Relaxed structures: In2Al4N3P3

In In2Al4N3P3, one Al atom in 12 (site 4 of 4) was replaced by Fe or Ge. All runs used one cell of 36 atoms, in which the atoms and the lattice relaxed.

In2Al4N3P3 (P3m1), relaxed in PBEsol:
{"group": "P3m1", "cell": {"a": 3.618, "c": 17.817}, "sites": [["Al", "1b", "1/3", "2/3", 0.4879], ["Al", "1b", "1/3", "2/3", 0.8056], ["Al", "1c", "2/3", "1/3", 0.6744], ["Al", "1c", "2/3", "1/3", 0.9915], ["In", "1b", "1/3", "2/3", 0.1859], ["In", "1c", "2/3", "1/3", 0.3449], ["N", "1b", "1/3", "2/3", 0.3822], ["N", "1b", "1/3", "2/3", 0.6997], ["N", "1c", "2/3", "1/3", 0.224], ["P", "1b", "1/3", "2/3", 0.0432], ["P", "1c", "2/3", "1/3", 0.5419], ["P", "1c", "2/3", "1/3", 0.8589]]}

Fe substituting for Al (site 4 of 4) in In2Al4N3P3 (P3m1), 1 in 12, spin-polarized, relaxed in r2SCAN:
{"group": "P31m", "cell": {"a": 6.261, "c": 17.873}, "sites": [["Al", "1a", 0, 0, 0.6735], ["Al", "2b", "1/3", "2/3", 0.6726], ["Al", "2b", "1/3", "2/3", 0.9906], ["Al", "3c", 0, 0.333, 0.4886], ["Al", "3c", 0, 0.3335, 0.8049], ["Fe", "1a", 0, 0, 0.9873], ["In", "1a", 0, 0, 0.346], ["In", "2b", "1/3", "2/3", 0.346], ["In", "3c", 0, 0.3332, 0.1868], ["N", "1a", 0, 0, 0.2249], ["N", "2b", "1/3", "2/3", 0.2248], ["N", "3c", 0, 0.3333, 0.3833], ["N", "3c", 0, 0.3349, 0.6998], ["P", "1a", 0, 0, 0.5417], ["P", "1a", 0, 0, 0.8586], ["P", "2b", "1/3", "2/3", 0.5411], ["P", "2b", "1/3", "2/3", 0.8588], ["P", "3c", 0, 0.3257, 0.0433]]}

Fe substituting for Al (site 4 of 4) in In2Al4N3P3 (P3m1), 1 in 12, spin-polarized, relaxed in PBEsol (doubtful):
{"group": "P31m", "cell": {"a": 6.206, "c": 17.931}, "sites": [["Al", "1a", 0, 0, 0.6746], ["Al", "2b", "1/3", "2/3", 0.6742], ["Al", "2b", "1/3", "2/3", 0.9908], ["Al", "3c", 0, 0.3307, 0.8051], ["Al", "3c", 0, 0.3332, 0.4877], ["Fe", "1a", 0, 0, 0.9866], ["In", "1a", 0, 0, 0.3447], ["In", "2b", "1/3", "2/3", 0.3445], ["In", "3c", 0, 0.3331, 0.1854], ["N", "1a", 0, 0, 0.2248], ["N", "2b", "1/3", "2/3", 0.2242], ["N", "3c", 0, 0.3335, 0.3829], ["N", "3c", 0, 0.334, 0.6999], ["P", "1a", 0, 0, 0.5429], ["P", "1a", 0, 0, 0.8627], ["P", "2b", "1/3", "2/3", 0.5427], ["P", "2b", "1/3", "2/3", 0.8595], ["P", "3c", 0, 0.311, 0.0429]]}

Ge substituting for Al (site 4 of 4) in In2Al4N3P3 (P3m1), 1 in 12, relaxed in r2SCAN:
{"group": "P31m", "cell": {"a": 6.287, "c": 17.922}, "sites": [["Al", "1a", 0, 0, 0.3277], ["Al", "2b", "1/3", "2/3", 0.0118], ["Al", "2b", "1/3", "2/3", 0.328], ["Al", "3c", 0, 0.6652, 0.196], ["Al", "3c", 0, 0.6668, 0.5114], ["Ge", "1a", 0, 0, 0.0099], ["In", "1a", 0, 0, 0.6529], ["In", "2b", "1/3", "2/3", 0.6532], ["In", "3c", 0, 0.6675, 0.8094], ["N", "1a", 0, 0, 0.7749], ["N", "2b", "1/3", "2/3", 0.7755], ["N", "3c", 0, 0.6664, 0.3001], ["N", "3c", 0, 0.6667, 0.6164], ["P", "1a", 0, 0, 0.1424], ["P", "1a", 0, 0, 0.4587], ["P", "2b", "1/3", "2/3", 0.1424], ["P", "2b", "1/3", "2/3", 0.459], ["P", "3c", 0, 0.6691, 0.9579]]}

Ge substituting for Al (site 4 of 4) in In2Al4N3P3 (P3m1), 1 in 12, relaxed in PBEsol:
{"group": "P31m", "cell": {"a": 6.272, "c": 17.906}, "sites": [["Al", "1a", 0, 0, 0.3275], ["Al", "2b", "1/3", "2/3", 0.0117], ["Al", "2b", "1/3", "2/3", 0.3275], ["Al", "3c", 0, 0.3334, 0.5118], ["Al", "3c", 0, 0.3343, 0.1962], ["Ge", "1a", 0, 0, 0.0094], ["In", "1a", 0, 0, 0.653], ["In", "2b", "1/3", "2/3", 0.6535], ["In", "3c", 0, 0.3324, 0.8093], ["N", "1a", 0, 0, 0.775], ["N", "2b", "1/3", "2/3", 0.7757], ["N", "3c", 0, 0.3326, 0.3007], ["N", "3c", 0, 0.3335, 0.6172], ["P", "1a", 0, 0, 0.1414], ["P", "1a", 0, 0, 0.4588], ["P", "2b", "1/3", "2/3", 0.1422], ["P", "2b", "1/3", "2/3", 0.4588], ["P", "3c", 0, 0.3315, 0.9569]]}
